Relaxed structures: Fe3Co2Al

One point defect at a time was put into Fe3Co2Al: Fe vacancy (8-fold site); C interstitial. The perfect cell has 24 atoms. Its lattice was held, and the atoms relaxed.

Fe3Co2Al (P4/mmm), spin-polarized, relaxed in PBEsol (Quantum ESPRESSO):
{"group": "P4/mmm", "cell": {"a": 2.782, "c": 8.696}, "sites": [["Al", "1d", 0.5, 0.5, 0.5], ["Co", "2h", 0.5, 0.5, 0.1608], ["Fe", "1a", 0, 0, 0], ["Fe", "2g", 0, 0, 0.3216]]}

A neutral Fe vacancy (8-fold site) in Fe3Co2Al (P4/mmm), 24-atom cell, spin-polarized, relaxed in PBEsol (Quantum ESPRESSO):
{"group": "I4/mmm", "cell": {"a": 5.565, "c": 17.393}, "sites": [["Al", "8f", 0.25, 0.25, 0.25], ["Co", "16m", 0.246, 0.246, 0.0796], ["Fe", "2b", 0, 0, 0.5], ["Fe", "4c", 0, 0.5, 0], ["Fe", "4e", 0, 0, 0.1596], ["Fe", "4e", 0, 0, 0.3432], ["Fe", "8g", 0, 0.5, 0.1587]]}

A neutral C interstitial in Fe3Co2Al (P4/mmm), 24-atom cell, spin-polarized, relaxed in PBEsol (Quantum ESPRESSO):
{"group": "I4mm", "cell": {"a": 5.565, "c": 17.393}, "sites": [["Al", "2a", 0, 0, 0.518], ["Al", "2a", 0, 0, 0.9931], ["Al", "4b", 0, 0.5, 0.4989], ["C", "2a", 0, 0, 0.4082], ["Co", "2a", 0, 0, 0.1666], ["Co", "2a", 0, 0, 0.308], ["Co", "2a", 0, 0, 0.6648], ["Co", "2a", 0, 0, 0.8299], ["Co", "4b", 0, 0.5, 0.1659], ["Co", "4b", 0, 0.5, 0.3248], ["Fe", "8c", 0.2412, 0.2412, 0.0876], ["Fe", "8c", 0.2421, 0.2421, 0.4079], ["Fe", "8c", 0.2438, 0.2438, 0.7451]]}
